Relaxed structures: Ga6SbAs5

Films of Ga6SbAs5 with (10-10) faces were cut to different thicknesses. Each has the bulk's composition, and bare surfaces. Indices refer to the conventional cell of the ordered crystal (P31m). On the hexagonal axes of the simpler crystal in which Sb and As aren't told apart, (10-10) is of the type {11-20}. The in-plane lattice was held at the bulk's, and all atoms relaxed.

Ga6SbAs5 (P31m), relaxed in PBEsol (GPAW):
{"group": "P31m", "cell": {"a": 7.03, "c": 6.689}, "sites": [["As", "2b", "1/3", "2/3", 0.6261], ["As", "3c", 0, 0.6619, 0.1258], ["Ga", "1a", 0, 0, 0.0194], ["Ga", "2b", "1/3", "2/3", 0.9971], ["Ga", "3c", 0, 0.6499, 0.4955], ["Sb", "1a", 0, 0, 0.6266]]}

The (10-10) surface of Ga6SbAs5 (P31m), 6.1 Å film, relaxed in r2SCAN (VASP):
12
Lattice="7.0124 0 0 0 6.6756 0 0 0 17.2587" pbc="T T F"
As 2.23 0.868 6.405
As 4.838 4.212 6.388
Ga 2.746 3.161 6.908
Ga 4.32 6.491 7.009
Ga 1.269 0.288 8.629
As 5.827 0.939 8.629
Ga 5.602 3.432 8.629
Sb 1.108 4.3 8.629
Ga 4.32 6.491 10.25
Ga 2.746 3.161 10.351
As 2.23 0.868 10.854
As 4.838 4.212 10.871

The (10-10) surface of Ga6SbAs5 (P31m), 6.1 Å film, relaxed in PBEsol (GPAW):
12
Lattice="7.0302 0 0 0 6.6894 0 0 0 17.2587" pbc="T T F"
As 2.224 0.866 6.389
As 4.863 4.218 6.371
Ga 2.761 3.166 6.934
Ga 4.321 6.499 7.026
Ga 1.29 0.295 8.629
As 5.852 0.947 8.629
Ga 5.601 3.45 8.629
Sb 1.103 4.316 8.629
Ga 4.321 6.499 10.233
Ga 2.761 3.166 10.325
As 2.224 0.866 10.87
As 4.863 4.218 10.888

The (10-10) surface of Ga6SbAs5 (P31m), 12.1 Å film, relaxed in r2SCAN (VASP):
24
Lattice="7.0124 0 0 0 6.6756 0 0 0 23.3206" pbc="T T F"
As 4.819 4.181 6.346
As 2.268 0.826 6.428
Ga 2.772 3.109 6.949
Ga 4.324 6.424 7.083
Ga 5.664 3.361 8.514
Ga 1.21 0.206 8.567
As 5.827 0.891 8.634
Sb 1.128 4.242 8.618
As 4.666 4.223 10.604
Ga 4.672 0.032 10.672
As 2.347 0.892 10.667
Ga 2.377 3.361 10.778
Ga 5.884 3.361 12.543
Ga 1.165 0.032 12.649
As 5.854 0.892 12.654
As 1.16 4.223 12.717
As 2.321 0.891 14.687
Sb 4.634 4.242 14.703
Ga 4.716 0.206 14.754
Ga 2.158 3.361 14.806
Ga 0.818 6.424 16.238
Ga 6.278 3.109 16.372
As 5.774 0.826 16.893
As 1.313 4.181 16.975

The (10-10) surface of Ga6SbAs5 (P31m), 12.1 Å film, relaxed in PBEsol (GPAW):
24
Lattice="7.0302 0 0 0 6.6894 0 0 0 23.3206" pbc="T T F"
As 4.835 4.184 6.32
As 2.261 0.821 6.415
Ga 2.787 3.108 6.987
Ga 4.316 6.423 7.103
Ga 5.678 3.375 8.499
Ga 1.217 0.204 8.568
As 5.847 0.896 8.629
Sb 1.127 4.253 8.631
As 4.681 4.239 10.592
Ga 4.689 0.039 10.666
As 2.358 0.898 10.665
Ga 2.385 3.375 10.781
Ga 5.9 3.375 12.54
Ga 1.174 0.039 12.654
As 5.873 0.898 12.655
As 1.166 4.239 12.728
As 2.332 0.896 14.692
Sb 4.642 4.253 14.689
Ga 4.732 0.204 14.753
Ga 2.163 3.375 14.822
Ga 0.801 6.423 16.218
Ga 6.302 3.108 16.334
As 5.776 0.821 16.906
As 1.32 4.184 17.001

The (10-10) surface of Ga6SbAs5 (P31m), 18.2 Å film, relaxed in r2SCAN (VASP):
36
Lattice="7.0124 0 0 0 6.6756 0 0 0 29.3825" pbc="T T F"
As 4.83 4.165 6.338
As 2.271 0.806 6.431
Ga 2.783 3.091 6.936
Ga 4.327 6.403 7.084
Ga 5.67 3.347 8.508
Ga 1.214 0.191 8.573
As 5.83 0.876 8.632
Sb 1.134 4.226 8.594
As 4.676 4.207 10.599
Ga 4.667 0.016 10.662
As 2.344 0.875 10.677
Ga 2.39 3.344 10.745
Ga 5.893 3.342 12.539
As 5.854 0.877 12.646
Ga 1.159 0.013 12.668
As 1.158 4.212 12.665
Ga 4.657 0.167 14.691
As 2.289 0.874 14.691
Ga 2.205 3.338 14.691
Sb 4.668 4.215 14.691
Ga 1.159 0.013 16.715
As 5.854 0.877 16.736
As 1.158 4.212 16.717
Ga 5.893 3.342 16.843
Ga 2.39 3.344 18.638
Ga 4.667 0.016 18.72
As 2.344 0.875 18.705
As 4.676 4.207 18.783
Ga 1.214 0.191 20.809
As 5.83 0.876 20.75
Sb 1.134 4.226 20.788
Ga 5.67 3.347 20.874
Ga 4.327 6.403 22.298
Ga 2.783 3.091 22.446
As 2.271 0.806 22.951
As 4.83 4.165 23.044

The (10-10) surface of Ga6SbAs5 (P31m), 18.2 Å film, relaxed in PBEsol (GPAW):
36
Lattice="7.0302 0 0 0 6.6894 0 0 0 29.3825" pbc="T T F"
As 4.847 4.168 6.312
As 2.264 0.801 6.41
Ga 2.795 3.091 6.96
Ga 4.321 6.403 7.098
Ga 5.682 3.358 8.496
Ga 1.223 0.19 8.568
As 5.851 0.879 8.627
Sb 1.13 4.238 8.592
As 4.687 4.221 10.59
Ga 4.685 0.021 10.659
As 2.355 0.878 10.67
Ga 2.392 3.355 10.732
Ga 5.903 3.353 12.54
As 5.874 0.88 12.649
Ga 1.167 0.015 12.664
As 1.16 4.224 12.663
Ga 4.671 0.161 14.691
As 2.301 0.876 14.691
Ga 2.219 3.347 14.691
Sb 4.68 4.224 14.691
Ga 1.167 0.015 16.719
As 5.874 0.88 16.734
As 1.16 4.224 16.719
Ga 5.903 3.353 16.842
Ga 4.685 0.021 18.724
As 2.355 0.878 18.712
Ga 2.392 3.355 18.651
As 4.687 4.221 18.792
Ga 1.223 0.19 20.815
As 5.851 0.879 20.756
Sb 1.13 4.238 20.79
Ga 5.682 3.358 20.887
Ga 4.321 6.403 22.285
Ga 2.795 3.091 22.423
As 2.264 0.801 22.972
As 4.847 4.168 23.07
